Tetragonal Fe3IrPtNi from first principles

Fe3IrPtNi was modelled from Fe3CoPtNi (P4mm; itself made from CoFe by substitution) by replacing Co by Ir.

PBEsol: plane-wave DFT (VASP), gave the structure
SevenNet-l3i5: machine-learned potential, relaxed for itself
r2SCAN: meta-GGA DFT (VASP), at the PBEsol geometry

Computing times, on virtual CPUs of a shared Intel Xeon server
Method | k-points | One run
PBEsol (VASP) | 12×12×4 | 4 min on 2 CPUs
r2SCAN (VASP) | 12×12×4 | 7 min on 4 CPUs
SevenNet-l3i5 | n/a | under 1 s on 1 CPU
One run is the wall time to compute the 6-atom cell from scratch, at fixed geometry with those k-points, plus any analysis of its bands, orbitals and charges, which differs between methods.

A machine-learned potential finds that this structure, once disturbed, distorts and gains at least 76 meV per atom. The density of states is a broadened average over interpolated bands, and can be 20% or more from the value at the Fermi level itself. Bulk Fe3IrPtNi was computed with parallel spins. At its relaxed geometry under PBEsol, the lower of two antiparallel starts ends about 25 meV per magnetic atom lower, so the moment, gap and stability given are not the ground state's.

The crystal is tetragonal (P4mm). Its primitive cell in JSON:
{"lattice_angstrom": [[3.0338, 0.0, 0.0], [0.0, 3.0338, 0.0], [0.0, 0.0, 8.1899]], "species": ["Fe", "Fe", "Fe", "Ir", "Ni", "Pt"], "fractional": [[0.0, 0.0, 0.0043], [0.0, 0.0, 0.3536], [0.0, 0.0, 0.6419], [0.5, 0.5, 0.1782], [0.5, 0.5, 0.5001], [0.5, 0.5, 0.8219]]}

Formation energy (eV/atom): PBEsol gives 0.041, SevenNet-l3i5 gives −0.076
Spin moment per atom (μB): PBEsol gives 1.73, r2SCAN gives 1.89
Volume per atom (Å³): PBEsol gives 12.56, SevenNet-l3i5 gives 13.26
Density of states at E_F (states/eV per atom): PBEsol gives 1.20, r2SCAN gives 0.90

It has no band gap in PBEsol. In Quantum ESPRESSO, PBEsol gives a density of states at E_F of 1.09 states/eV per atom.

At 0 K, SevenNet-l3i5 finds it unstable against strain. In PBEsol it is unstable against its elements.